Relaxed structures: C2H3P

Hydrostatic pressure was applied to C2H3P. The atoms and the lattice relaxed at each pressure.

C2H3P (Cmc21), relaxed in rVV10 (VASP) (doubtful: two programs disagree under rVV10):
{"group": "Cmc2_1", "cell": {"a": 6.229, "b": 5.575, "c": 8.782}, "sites": [["C", "4a", 0, 0.0598, 0.1266], ["C", "4a", 0, 0.2509, 0.0145], ["H", "4a", 0, 0.1179, 0.5715], ["H", "8b", 0.143, 0.0695, 0.2004], ["P", "4a", 0, 0.4584, 0.8955]]}

C2H3P (Cmc21), relaxed in PBEsol+D3(BJ) (Quantum ESPRESSO):
{"group": "Cmc2_1", "cell": {"a": 5.915, "b": 5.357, "c": 8.656}, "sites": [["C", "4a", 0, 0.0555, 0.1268], ["C", "4a", 0, 0.2502, 0.0132], ["H", "4a", 0, 0.1322, 0.5718], ["H", "8b", 0.1518, 0.0661, 0.2026], ["P", "4a", 0, 0.4656, 0.892]]}

C2H3P (Cmc21), relaxed in vdW-DF3-opt2 (Quantum ESPRESSO):
{"group": "Cmc2_1", "cell": {"a": 6.183, "b": 5.533, "c": 8.884}, "sites": [["C", "4a", 0, 0.0599, 0.1266], ["C", "4a", 0, 0.2503, 0.0146], ["H", "4a", 0, 0.1206, 0.5729], ["H", "8b", 0.1446, 0.071, 0.1997], ["P", "4a", 0, 0.4578, 0.8955]]}

C2H3P (Cmc21), relaxed in vdW-DF-C09 (SIESTA):
{"group": "Cmc2_1", "cell": {"a": 6.123, "b": 5.566, "c": 8.659}, "sites": [["C", "4a", 0, 0.0521, 0.1273], ["C", "4a", 0, 0.2487, 0.0133], ["H", "4a", 0, 0.1295, 0.5675], ["H", "8b", 0.1505, 0.062, 0.2038], ["P", "4a", 0, 0.4643, 0.8931]]}

C2H3P (Cmc21), at 1.5 GPa, relaxed in HSE06+D3 (VASP):
{"group": "Cmc2_1", "cell": {"a": 6.007, "b": 5.304, "c": 9.016}, "sites": [["C", "4a", 0, 0.058, 0.1274], ["C", "4a", 0, 0.2479, 0.0132], ["H", "4a", 0, 0.1312, 0.5791], ["H", "8b", 0.1472, 0.0746, 0.1981], ["P", "4a", 0, 0.4536, 0.8931]]}

C2H3P (Cmc21), at 1.5 GPa, relaxed in rVV10 (VASP):
{"group": "Cmc2_1", "cell": {"a": 5.898, "b": 5.308, "c": 8.719}, "sites": [["C", "4a", 0, 0.0534, 0.1276], ["C", "4a", 0, 0.2491, 0.0121], ["H", "4a", 0, 0.1354, 0.575], ["H", "8b", 0.1509, 0.0664, 0.2018], ["P", "4a", 0, 0.4642, 0.8906]]}

C2H3P (Cmc21), at 1.5 GPa, relaxed in r2SCAN+D3(BJ) (our DFT code):
{"group": "Cmc2_1", "cell": {"a": 5.887, "b": 5.245, "c": 8.92}, "sites": [["C", "4a", 0, 0.0534, 0.1274], ["C", "4a", 0, 0.2464, 0.0132], ["H", "4a", 0, 0.1375, 0.5779], ["H", "8b", 0.1502, 0.0689, 0.1991], ["P", "4a", 0, 0.4575, 0.8921]]}

C2H3P (Cmc21), at 1.5 GPa, relaxed in vdW-DF3-opt2 (Quantum ESPRESSO):
{"group": "Cmc2_1", "cell": {"a": 5.8, "b": 5.232, "c": 8.822}, "sites": [["C", "4a", 0, 0.052, 0.1275], ["C", "4a", 0, 0.2476, 0.0121], ["H", "4a", 0, 0.1413, 0.5766], ["H", "8b", 0.1541, 0.0667, 0.201], ["P", "4a", 0, 0.4645, 0.8906]]}

C2H3P (Cmc21), at 1.5 GPa, relaxed in r2SCAN+rVV10 (VASP):
{"group": "Cmc2_1", "cell": {"a": 5.845, "b": 5.209, "c": 8.946}, "sites": [["C", "4a", 0, 0.0528, 0.1275], ["C", "4a", 0, 0.2465, 0.0128], ["H", "4a", 0, 0.1404, 0.5785], ["H", "8b", 0.1517, 0.069, 0.1992], ["P", "4a", 0, 0.4579, 0.8918]]}

C2H3P (Cmc21), at 1.5 GPa, relaxed in vdW-DF-C09 (SIESTA):
{"group": "Cmc2_1", "cell": {"a": 5.758, "b": 5.254, "c": 8.674}, "sites": [["C", "4a", 0, 0.0474, 0.1283], ["C", "4a", 0, 0.2474, 0.0101], ["H", "4a", 0, 0.1489, 0.5734], ["H", "8b", 0.1599, 0.0628, 0.2045], ["P", "4a", 0, 0.4727, 0.8881]]}

C2H3P (Cmc21), at 3 GPa, relaxed in HSE06+D3 (VASP) (doubtful: two programs disagree under rVV10):
{"group": "Cmc2_1", "cell": {"a": 5.742, "b": 5.108, "c": 8.906}, "sites": [["C", "4a", 0, 0.0522, 0.1281], ["C", "4a", 0, 0.2466, 0.0115], ["H", "4a", 0, 0.1451, 0.5805], ["H", "8b", 0.1539, 0.0709, 0.1996], ["P", "4a", 0, 0.4595, 0.8897]]}

C2H3P (Cmc21), at 3 GPa, relaxed in rVV10 (VASP) (doubtful: two programs disagree under rVV10):
{"group": "Cmc2_1", "cell": {"a": 5.684, "b": 5.132, "c": 8.726}, "sites": [["C", "4a", 0, 0.0489, 0.1281], ["C", "4a", 0, 0.2469, 0.0107], ["H", "4a", 0, 0.1481, 0.5779], ["H", "8b", 0.1565, 0.0646, 0.2021], ["P", "4a", 0, 0.4673, 0.8881]]}

C2H3P (Cmc21), at 3 GPa, relaxed in r2SCAN+D3(BJ) (our DFT code) (doubtful: two programs disagree under rVV10):
{"group": "Cmc2_1", "cell": {"a": 5.656, "b": 5.054, "c": 8.893}, "sites": [["C", "4a", 0, 0.0483, 0.128], ["C", "4a", 0, 0.2445, 0.0117], ["H", "4a", 0, 0.1512, 0.5805], ["H", "8b", 0.1562, 0.0665, 0.1998], ["P", "4a", 0, 0.4613, 0.8891]]}

C2H3P (Cmc21), at 3 GPa, relaxed in vdW-DF3-opt2 (Quantum ESPRESSO):
{"group": "Cmc2_1", "cell": {"a": 5.571, "b": 5.049, "c": 8.814}, "sites": [["C", "4a", 0, 0.0472, 0.128], ["C", "4a", 0, 0.2453, 0.0104], ["H", "4a", 0, 0.155, 0.5796], ["H", "8b", 0.1604, 0.065, 0.2014], ["P", "4a", 0, 0.4686, 0.8881]]}

C2H3P (Cmc21), at 3 GPa, relaxed in r2SCAN+rVV10 (VASP):
{"group": "Cmc2_1", "cell": {"a": 5.625, "b": 5.026, "c": 8.928}, "sites": [["C", "4a", 0, 0.0479, 0.128], ["C", "4a", 0, 0.2443, 0.0114], ["H", "4a", 0, 0.1539, 0.5811], ["H", "8b", 0.1576, 0.0669, 0.1997], ["P", "4a", 0, 0.4614, 0.889]]}

C2H3P (Cmc21), at 3 GPa, relaxed in vdW-DF-C09 (SIESTA):
{"group": "Cmc2_1", "cell": {"a": 5.453, "b": 4.991, "c": 8.85}, "sites": [["C", "4a", 0, 0.0426, 0.1288], ["C", "4a", 0, 0.2425, 0.0075], ["H", "4a", 0, 0.1685, 0.581], ["H", "8b", 0.1687, 0.0654, 0.203], ["P", "4a", 0, 0.4762, 0.8857]]}

C2H3P (Cmc21), at 4.5 GPa, relaxed in HSE06+D3 (VASP) (doubtful: two programs disagree under rVV10):
{"group": "Cmc2_1", "cell": {"a": 5.55, "b": 4.953, "c": 8.884}, "sites": [["C", "4a", 0, 0.0474, 0.1285], ["C", "4a", 0, 0.2443, 0.0102], ["H", "4a", 0, 0.1573, 0.5826], ["H", "8b", 0.1591, 0.0684, 0.2001], ["P", "4a", 0, 0.4626, 0.8875]]}

C2H3P (Cmc21), at 4.5 GPa, relaxed in rVV10 (VASP) (doubtful: two programs disagree under rVV10):
{"group": "Cmc2_1", "cell": {"a": 5.531, "b": 5.009, "c": 8.714}, "sites": [["C", "4a", 0, 0.0454, 0.1284], ["C", "4a", 0, 0.245, 0.0094], ["H", "4a", 0, 0.1576, 0.58], ["H", "8b", 0.1607, 0.0633, 0.2024], ["P", "4a", 0, 0.4701, 0.8864]]}

C2H3P (Cmc21), at 4.5 GPa, relaxed in r2SCAN+D3(BJ) (our DFT code) (doubtful: two programs disagree under rVV10):
{"group": "Cmc2_1", "cell": {"a": 5.498, "b": 4.932, "c": 8.844}, "sites": [["C", "4a", 0, 0.0445, 0.1284], ["C", "4a", 0, 0.2429, 0.0104], ["H", "4a", 0, 0.161, 0.582], ["H", "8b", 0.1607, 0.0645, 0.2005], ["P", "4a", 0, 0.4648, 0.8872]]}

C2H3P (Cmc21), at 4.5 GPa, relaxed in PBEsol+D3(BJ) (Quantum ESPRESSO):
{"group": "Cmc2_1", "cell": {"a": 5.223, "b": 4.835, "c": 8.587}, "sites": [["C", "4a", 0, 0.0405, 0.1281], ["C", "4a", 0, 0.2417, 0.0071], ["H", "4a", 0, 0.1738, 0.5808], ["H", "8b", 0.172, 0.06, 0.2042], ["P", "4a", 0, 0.4798, 0.8846]]}

C2H3P (Cmc21), at 4.5 GPa, relaxed in vdW-DF3-opt2 (Quantum ESPRESSO):
{"group": "Cmc2_1", "cell": {"a": 5.41, "b": 4.925, "c": 8.789}, "sites": [["C", "4a", 0, 0.0434, 0.1283], ["C", "4a", 0, 0.2431, 0.009], ["H", "4a", 0, 0.1651, 0.5817], ["H", "8b", 0.1651, 0.0634, 0.2018], ["P", "4a", 0, 0.4722, 0.8864]]}

C2H3P (Cmc21), at 4.5 GPa, relaxed in r2SCAN+rVV10 (VASP):
{"group": "Cmc2_1", "cell": {"a": 5.474, "b": 4.906, "c": 8.882}, "sites": [["C", "4a", 0, 0.0439, 0.1283], ["C", "4a", 0, 0.2425, 0.0102], ["H", "4a", 0, 0.1637, 0.5827], ["H", "8b", 0.1619, 0.0647, 0.2003], ["P", "4a", 0, 0.4645, 0.8871]]}

C2H3P (Cmc21), at 4.5 GPa, relaxed in vdW-DF-C09 (SIESTA):
{"group": "Cmc2_1", "cell": {"a": 5.273, "b": 4.864, "c": 8.83}, "sites": [["C", "4a", 0, 0.0389, 0.1289], ["C", "4a", 0, 0.2392, 0.0054], ["H", "4a", 0, 0.1795, 0.584], ["H", "8b", 0.1743, 0.0649, 0.203], ["P", "4a", 0, 0.4808, 0.8845]]}
